Relaxed structures: LiNbO3

In LiNbO3, a fraction x of the Li atoms was replaced by Na. Every composition used one cell of 20 atoms with 4 of these sites, and the atoms and the lattice relaxed.

NaLi3Nb4O12 (C2), relaxed in PBEsol:
{"group": "C2", "cell": {"a": 5.298, "b": 9.117, "c": 10.108, "beta": 98.04}, "sites": [["Li", "2a", 0, 0.6079, 0], ["Li", "2a", 0, 0.9138, 0], ["Li", "2b", 0, 0.1565, 0.5], ["Na", "2b", 0, 0.4907, 0.5], ["Nb", "4c", 0.0572, 0.8219, 0.7242], ["Nb", "4c", 0.0665, 0.1585, 0.7809], ["O", "4c", 0.0711, 0.9984, 0.3597], ["O", "4c", 0.1469, 0.2939, 0.3592], ["O", "4c", 0.1715, 0.6844, 0.3634], ["O", "4c", 0.1889, 0.7912, 0.1328], ["O", "4c", 0.2035, 0.9862, 0.8687], ["O", "4c", 0.2269, 0.181, 0.1382]]}

NaLiNb2O6 (C2/c), relaxed in PBEsol:
{"group": "C2/c", "cell": {"a": 5.523, "b": 9.02, "c": 10.606, "beta": 97.54}, "sites": [["Li", "4e", 0, 0.3881, 0.75], ["Na", "4e", 0, 0.2576, 0.25], ["Nb", "8f", 0.244, 0.0778, 0.982], ["O", "8f", 0.0209, 0.4641, 0.3888], ["O", "8f", 0.0305, 0.0647, 0.4007], ["O", "8f", 0.1563, 0.252, 0.8846]]}

Na3LiNb4O12 (C2), relaxed in PBEsol:
{"group": "C2", "cell": {"a": 5.539, "b": 9.004, "c": 10.805, "beta": 91.37}, "sites": [["Li", "2a", 0, 0.6152, 0], ["Na", "2a", 0, 0.2574, 0], ["Na", "2b", 0, 0.3745, 0.5], ["Na", "2b", 0, 0.7458, 0.5], ["Nb", "4c", 0.208, 0.923, 0.2289], ["Nb", "4c", 0.2121, 0.5767, 0.2571], ["O", "4c", 0.0017, 0.4632, 0.1347], ["O", "4c", 0.0107, 0.0629, 0.1465], ["O", "4c", 0.085, 0.5444, 0.6506], ["O", "4c", 0.0955, 0.9335, 0.6584], ["O", "4c", 0.1395, 0.7493, 0.1306], ["O", "4c", 0.2111, 0.2506, 0.6477]]}

NaNbO3 (C2/c), unstable to distortion according to a learned potential, relaxed in r2SCAN:
{"group": "C2/c", "cell": {"a": 5.56, "b": 9.013, "c": 11.061, "beta": 93.91}, "sites": [["Na", "4e", 0, 0.2546, 0.25], ["Na", "4e", 0, 0.3732, 0.75], ["Nb", "8f", 0.2499, 0.4239, 0.4885], ["O", "8f", 0.0621, 0.4536, 0.104], ["O", "8f", 0.0729, 0.065, 0.0967], ["O", "8f", 0.1869, 0.2492, 0.6064]]}

NaNbO3 (C2/c), unstable to distortion according to a learned potential, relaxed in PBEsol:
{"group": "C2/c", "cell": {"a": 5.548, "b": 8.989, "c": 11.107, "beta": 93.71}, "sites": [["Na", "4e", 0, 0.2572, 0.25], ["Na", "4e", 0, 0.3731, 0.75], ["Nb", "8f", 0.2494, 0.0761, 0.5096], ["O", "8f", 0.0613, 0.4545, 0.1036], ["O", "8f", 0.0712, 0.0644, 0.0963], ["O", "8f", 0.1888, 0.2492, 0.6063]]}
